Crystal record: P2TeSe8 (C2/m)

P2TeSe8 was derived from P2TeS8 (C2/m) by replacing S by Se.

Method
Structure relaxed by HSE06+D3 in the program VASP. Relaxed separately: r2SCAN+D3(BJ) (our DFT code) and rVV10 (our DFT code).

Computing times, on virtual CPUs of a shared Intel Xeon server
Method | k-points | One run
HSE06+D3 (VASP) | 3×3×3 | not given
rVV10 (our DFT code) | 5×5×6 | 2.9 min on 2 CPUs
r2SCAN+D3(BJ) (our DFT code) | 5×5×6 | 3.4 min on 4 CPUs
One run is the wall time to compute the 11-atom cell from scratch, at fixed geometry with those k-points, plus any analysis of its bands, orbitals and charges, which differs between methods. Semilocal runs correct the energies, forces and stresses of HSE06+D3 (VASP) for a coarse k-mesh, and a single run's time leaves them out.

A machine-learned potential finds that this structure, once disturbed, distorts and gains at least 33 meV per atom. Spin-orbit coupling is left out of the properties listed below, though the crystal holds Te. The formation energy's elemental references include orthorhombic P. HSE06+D3 (VASP): In tests on layered crystals, this functional mostly had a layer's own lattice within 1%, but put the layers 2 to 3% too far apart. The HSE06+D3 k-mesh is coarse, which can put its gap about 0.05 eV off. The density of states is a broadened average over interpolated bands, and can be 20% or more from the value at the Fermi level itself.

Structure
The crystal is monoclinic (C2/m). Its primitive cell in extended XYZ format, in Å:
11
Lattice="5.0362 -5.6619 0.07 5.0362 5.6619 0.07 -1.9265 0 6.0172" pbc="T T T"
P 0.974 0 4.219
P 7.172 0 1.938
Se 1.766 0 2.174
Se 6.38 0 3.983
Se 3.134 0 4.874
Se 5.012 0 1.283
Se 4.897 -3.892 4.892
Se 3.249 3.892 1.265
Se 3.249 -3.892 1.265
Se 4.897 3.892 4.892
Te 0 0 0

Stability
In r2SCAN+D3(BJ) it is unstable against its elements.

Properties
Property | HSE06+D3 | r2SCAN+D3(BJ) | rVV10
Band gap (eV) | 0.87 | 0.10 | 0.00
Formation energy (eV/atom) | n/a | 0.050 | 0.106
Volume per atom (Å³) | 31.33 | 29.27 | 28.95
Density of states within 0.4 eV of E_F (states/eV per atom) | n/a | n/a | 0.38

Local-orbital LDA in the program CP2K disagrees on the density of states within 0.4 eV of E_F, giving 0.22 states/eV per atom.